Relaxed structures: Ge5Si3

The amount of Ga in Ge5Si3 was varied, by putting it in place of one Ge atom (site 2 of 5) in cells of 32 and 8 atoms. In each cell the atoms and the lattice relaxed.

Ga substituting for Ge (site 2 of 5) in Ge5Si3 (P3m1), 5% Ga, relaxed in PBEsol:
{"group": "P3m1", "cell": {"a": 7.858, "c": 12.936}, "sites": [["Ga", "1a", 0, 0, 0.089], ["Ge", "1a", 0, 0, 0.5892], ["Ge", "1b", "1/3", "2/3", 0.6557], ["Ge", "1b", "1/3", "2/3", 0.8467], ["Ge", "1c", "2/3", "1/3", 0.1586], ["Ge", "3d", 0.0035, 0.5018, 0.0934], ["Ge", "3d", 0.1641, 0.3282, 0.1602], ["Ge", "3d", 0.3328, 0.1664, 0.8457], ["Ge", "3d", 0.3343, 0.1672, 0.6555], ["Ge", "3d", 0.5, 0, 0.5886], ["Si", "1a", 0, 0, 0.4038], ["Si", "1a", 0, 0, 0.9067], ["Si", "1c", "2/3", "1/3", 0.3459], ["Si", "3d", 0.0001, 0.5, 0.4037], ["Si", "3d", 0.1672, 0.3344, 0.3462], ["Si", "3d", 0.5002, 0.0004, 0.9081]]}

Ga substituting for Ge (site 2 of 5) in Ge5Si3 (P3m1), 20% Ga, relaxed in PBEsol:
8
Lattice="3.9035 0 0 -1.9518 3.3806 0 0 0 13.1363" pbc="T T T"
Ga 0 0 1.155
Ge 0 2.254 2.177
Si 0 2.254 4.571
Si 0 0 5.329
Ge 0 0 7.728
Ge 1.952 1.127 8.612
Ge 1.952 1.127 11.079
Si 0 0 11.894
